Relaxed structures: Ba3In2O6

In Ba3In2O6, every In atom was replaced by Al or Tl. Each began in the structure of Ba3In2O6, and the atoms and the lattice relaxed within its symmetry.

Ba3In2O6 (I4/mmm), relaxed in LAK (VASP):
{"group": "I4/mmm", "cell": {"a": 4.245, "c": 21.923}, "sites": [["Ba", "2a", 0, 0, 0], ["Ba", "4e", 0, 0, 0.1838], ["In", "4e", 0, 0, 0.3978], ["O", "4e", 0, 0, 0.3017], ["O", "8g", 0, 0.5, 0.084]]}

Ba3Al2O6 (I4/mmm), relaxed in PBEsol (VASP):
{"group": "I4/mmm", "cell": {"a": 3.851, "c": 21.536}, "sites": [["Al", "4e", 0, 0, 0.3949], ["Ba", "2a", 0, 0, 0], ["Ba", "4e", 0, 0, 0.1828], ["O", "4e", 0, 0, 0.3112], ["O", "8g", 0, 0.5, 0.0878]]}

Ba3Tl2O6 (I4/mmm), unstable to distortion according to a learned potential, relaxed in PBEsol (VASP):
{"group": "I4/mmm", "cell": {"a": 4.323, "c": 21.305}, "sites": [["Ba", "2a", 0, 0, 0], ["Ba", "4e", 0, 0, 0.1818], ["O", "4e", 0, 0, 0.297], ["O", "8g", 0, 0.5, 0.0823], ["Tl", "4e", 0, 0, 0.3986]]}

Ba3Tl2O6 (I4/mmm), unstable to distortion according to a learned potential, relaxed in LAK (VASP):
{"group": "I4/mmm", "cell": {"a": 4.398, "c": 21.771}, "sites": [["Ba", "2a", 0, 0, 0], ["Ba", "4e", 0, 0, 0.1826], ["O", "4e", 0, 0, 0.2979], ["O", "8g", 0, 0.5, 0.0827], ["Tl", "4e", 0, 0, 0.3987]]}

Ba3Tl2O6 (I4/mmm), held on the lattice of Ba3In2O6, relaxed in r2SCAN (VASP):
{"group": "I4/mmm", "cell": {"a": 4.207, "c": 21.656}, "sites": [["Ba", "2a", 0, 0, 0], ["Ba", "4e", 0, 0, 0.1829], ["O", "4e", 0, 0, 0.2975], ["O", "8g", 0, 0.5, 0.0815], ["Tl", "4e", 0, 0, 0.3979]]}

Ba3Tl2O6 (I4/mmm), held on the lattice of Ba3In2O6, relaxed in PBEsol (VASP):
{"group": "I4/mmm", "cell": {"a": 4.188, "c": 21.421}, "sites": [["Ba", "2a", 0, 0, 0], ["Ba", "4e", 0, 0, 0.1825], ["O", "4e", 0, 0, 0.2964], ["O", "8g", 0, 0.5, 0.081], ["Tl", "4e", 0, 0, 0.3975]]}
